Relaxed structures: PtSe2

In PtSe2, one Pt atom in 9 was replaced by Mg or Ge. All runs used one cell of 27 atoms, in which the atoms and the lattice relaxed.

PtSe2 (P-3m1), relaxed in r2SCAN+D3(BJ):
{"group": "P-3m1", "cell": {"a": 3.726, "c": 5.274}, "sites": [["Pt", "1a", 0, 0, 0], ["Se", "2d", "1/3", "2/3", 0.7538]]}

Mg substituting for Pt in PtSe2 (P-3m1), 1 in 9, relaxed in r2SCAN+D3(BJ):
{"group": "R-3m", "cell": {"a": 11.235, "c": 15.64}, "sites": [["Mg", "3a", 0, 0, 0], ["Pt", "6c", 0, 0, 0.3324], ["Pt", "18f", 0, 0.3351, 0], ["Se", "18h", 0.1008, 0.5504, 0.5822], ["Se", "18h", 0.1109, 0.2218, 0.5849], ["Se", "18h", 0.1109, 0.2219, 0.2499]]}

Mg substituting for Pt in PtSe2 (P-3m1), 1 in 9, relaxed in rVV10:
{"group": "R-3m", "cell": {"a": 11.498, "c": 15.643}, "sites": [["Mg", "3a", 0, 0, 0], ["Pt", "6c", 0, 0, 0.3326], ["Pt", "18f", 0, 0.335, 0], ["Se", "18h", 0.1017, 0.5509, 0.5809], ["Se", "18h", 0.1109, 0.2218, 0.583], ["Se", "18h", 0.1109, 0.2218, 0.2483]]}

Mg substituting for Pt in PtSe2 (P-3m1), 1 in 9, relaxed in HSE06+D3(BJ):
{"group": "R-3m", "cell": {"a": 11.164, "c": 14.62}, "sites": [["Mg", "3a", 0, 0, 0], ["Pt", "6c", 0, 0, 0.3326], ["Pt", "18f", 0, 0.3352, 0], ["Se", "18h", 0.1027, 0.5514, 0.579], ["Se", "18h", 0.1107, 0.2215, 0.2455], ["Se", "18h", 0.1109, 0.2219, 0.5805]]}

Ge substituting for Pt in PtSe2 (P-3m1), 1 in 9, relaxed in r2SCAN+D3(BJ):
{"group": "R-3m", "cell": {"a": 11.097, "c": 16.436}, "sites": [["Ge", "3a", 0, 0, 0], ["Pt", "6c", 0, 0, 0.3332], ["Pt", "18f", 0, 0.3321, 0], ["Se", "18h", 0.1086, 0.5543, 0.5843], ["Se", "18h", 0.1103, 0.5551, 0.9201], ["Se", "18h", 0.1111, 0.5555, 0.2535]]}

Ge substituting for Pt in PtSe2 (P-3m1), 1 in 9, relaxed in rVV10:
{"group": "R-3m", "cell": {"a": 11.424, "c": 15.796}, "sites": [["Ge", "3a", 0, 0, 0], ["Pt", "6c", 0, 0, 0.3333], ["Pt", "18f", 0, 0.3325, 0], ["Se", "18h", 0.1075, 0.5538, 0.5798], ["Se", "18h", 0.1105, 0.5552, 0.9158], ["Se", "18h", 0.1111, 0.5555, 0.2491]]}

Ge substituting for Pt in PtSe2 (P-3m1), 1 in 9, relaxed in HSE06+D3(BJ) (doubtful: it relaxed to a cell whose proportions differ from the given one's by over 8%):
{"group": "R-3m", "cell": {"a": 11.079, "c": 14.796}, "sites": [["Ge", "3a", 0, 0, 0], ["Pt", "6c", 0, 0, 0.3333], ["Pt", "18f", 0, 0.3321, 0], ["Se", "18h", 0.11, 0.555, 0.5774], ["Se", "18h", 0.1103, 0.5551, 0.9135], ["Se", "18h", 0.111, 0.5555, 0.2467]]}
